Computed properties of BaCaPCl (R3m)

The starting structure is a calculated one from the Alexandria database (agm005213718).

Structure relaxed by r2SCAN in the program VASP. Also run on that structure: the hybrid HSE06 (Quantum ESPRESSO).

Computing times, on virtual CPUs of a shared Intel Xeon server
Method | k-points | One run
r2SCAN (VASP) | 8×8×8 | not given
GLLB-SC (GPAW) | 8×8×8 | 7 min on 2 CPUs
HSE06 (Quantum ESPRESSO) | 4×4×4 | not given
ωB97X (VASP) | 4×4×4 | not given
One run is the wall time to compute the 4-atom cell from scratch, at fixed geometry with those k-points, plus any analysis of its bands, orbitals and charges, which differs between methods. Semilocal runs correct the energies, forces and stresses of ωB97X (VASP) for a coarse k-mesh, and a single run's time leaves them out.

The formation energy's elemental references include orthorhombic P. For the thermal conductivity, force constants were fitted to randomly displaced supercells, with k-meshes of their own, for the phonons' Boltzmann equation with three-phonon, four-phonon and isotope scattering. The crystal is perfect, ordered and at its 0 K volume, and conduction and scattering by electrons are left out. With r2SCAN or PBEsol, half of about 90 measured crystals came within a fifth and nine in ten within a factor of 2, not counting the softest and most anharmonic, for which no value is given. Heat that tunnels between modes is added, by Wigner's formula. Where no program gave Born charges under r2SCAN, PBEsol's were used, which in eleven tests changed a value by up to 4%. Where vibrations are sensitive to thermal motion, as here, PBEsol has typically come out a sixth too low. A random alloy can conduct several times less than an ordered one, and tens of times less if its masses differ widely. A learned potential lacks long-range dipole forces, and is typically 10 to 25% from DFT.

data_BaCaPCl
_symmetry_space_group_name_H-M 'R3m'
_symmetry_Int_Tables_number 160
_cell_length_a 4.417
_cell_length_b 4.417
_cell_length_c 21.59
_cell_angle_alpha 90
_cell_angle_beta 90
_cell_angle_gamma 120
loop_
_atom_site_label
_atom_site_fract_x
_atom_site_fract_y
_atom_site_fract_z
P1 0 0 0.7488
Cl1 0 0 0.2328
Ca1 0 0 0.478
Ba1 0 0 0.9994

At 0 K, r2SCAN finds no imaginary vibration at the zone centre.

Property | Method and value
Band gap (eV) | r2SCAN gives 1.63, HSE06 gives 2.06
Formation energy (eV/atom) | r2SCAN gives −1.904
Volume per atom (Å³) | r2SCAN gives 30.41
Mean lattice thermal conductivity at 300 K (W/(m K)) | r2SCAN gives 1.32

In r2SCAN the gap is indirect; the valence edge is mainly P p; the conduction edge is mainly Ca d and Ba d. ωB97X typically makes a semiconductor's gap 4.2 eV too wide. The hybrid ωB97X in the program VASP disagrees on the band gap, giving 6.56 eV. GLLB-SC in the program GPAW disagrees on the band gap, giving 3.08 eV.